Relaxed structures: PdSeS

Biaxial strain was applied to PdSeS in the (001) plane. Positive strain is tensile. Indices refer to the conventional cell of the ordered crystal (Pca21). The atoms and the rest of the lattice relaxed, so that the only stress is the imposed one.

PdSeS (Pca21), relaxed in rVV10:
{"group": "Pca2_1", "cell": {"a": 7.59, "b": 5.853, "c": 5.759}, "sites": [["Pd", "4a", 0.002, 0.2584, 0.5046], ["S", "4a", 0.0859, 0.6345, 0.3889], ["Se", "4a", 0.0943, 0.1365, 0.1066]]}

PdSeS (Pca21), -1.5% biaxial strain in the (001) plane, relaxed in rVV10:
{"group": "Pca2_1", "cell": {"a": 7.476, "b": 5.765, "c": 5.798}, "sites": [["Pd", "4a", 0.0017, 0.2584, 0.5045], ["S", "4a", 0.0883, 0.6365, 0.3883], ["Se", "4a", 0.0964, 0.1384, 0.1073]]}

PdSeS (Pca21), -0.75% biaxial strain in the (001) plane, relaxed in rVV10:
{"group": "Pca2_1", "cell": {"a": 7.533, "b": 5.809, "c": 5.777}, "sites": [["Pd", "4a", 0.0019, 0.2584, 0.5045], ["S", "4a", 0.0871, 0.6355, 0.3886], ["Se", "4a", 0.0953, 0.1373, 0.1069]]}

PdSeS (Pca21), +0.75% biaxial strain in the (001) plane, relaxed in rVV10:
{"group": "Pca2_1", "cell": {"a": 7.647, "b": 5.897, "c": 5.74}, "sites": [["Pd", "4a", 0.0021, 0.2585, 0.5046], ["S", "4a", 0.0847, 0.6337, 0.3892], ["Se", "4a", 0.0933, 0.1357, 0.1062]]}

PdSeS (Pca21), +1.5% biaxial strain in the (001) plane, relaxed in rVV10:
{"group": "Pca2_1", "cell": {"a": 7.704, "b": 5.941, "c": 5.723}, "sites": [["Pd", "4a", 0.0022, 0.2585, 0.5047], ["S", "4a", 0.0836, 0.6329, 0.3895], ["Se", "4a", 0.0922, 0.1349, 0.1059]]}

PdSeS (Pca21), +1.5% biaxial strain in the (001) plane, other dimensions held, relaxed in rVV10:
{"group": "Pca2_1", "cell": {"a": 7.704, "b": 5.941, "c": 5.759}, "sites": [["Pd", "4a", 0.0022, 0.2584, 0.5046], ["S", "4a", 0.0824, 0.6329, 0.3886], ["Se", "4a", 0.0916, 0.135, 0.1068]]}
